Relaxed structures: Sn3Si3N8

In Sn3Si3N8, every Sn atom was replaced by Zr or Hf. Each began in the structure of Sn3Si3N8, and the atoms and the lattice relaxed within its symmetry.

Sn3Si3N8 (P-6), relaxed in PBEsol (VASP):
{"group": "P-6", "cell": {"a": 8.201, "c": 3.146}, "sites": [["N", "1c", "1/3", "2/3", 0], ["N", "1f", "2/3", "1/3", 0.5], ["N", "3j", 0.0148, 0.7245, 0], ["N", "3k", 0.0461, 0.3742, 0.5], ["Si", "3j", 0.1696, 0.4265, 0], ["Sn", "3k", 0.3868, 0.2327, 0.5]]}

Sn3Si3N8 (P-6), relaxed in vdW-DF2 (SIESTA):
{"group": "P-6", "cell": {"a": 8.449, "c": 3.243}, "sites": [["N", "1c", "1/3", "2/3", 0], ["N", "1f", "2/3", "1/3", 0.5], ["N", "3j", 0.017, 0.731, 0], ["N", "3k", 0.0508, 0.3797, 0.5], ["Si", "3j", 0.1723, 0.4282, 0], ["Sn", "3k", 0.3834, 0.2291, 0.5]]}

Hf3Si3N8 (P-6), unstable to distortion according to a learned potential, relaxed in vdW-DF2 (SIESTA):
{"group": "P-6", "cell": {"a": 8.48, "c": 3.223}, "sites": [["Hf", "3k", 0.3902, 0.2259, 0.5], ["N", "1c", "1/3", "2/3", 0], ["N", "1f", "2/3", "1/3", 0.5], ["N", "3j", 0.0028, 0.6897, 0], ["N", "3k", 0.0553, 0.3585, 0.5], ["Si", "3j", 0.1829, 0.4258, 0]]}
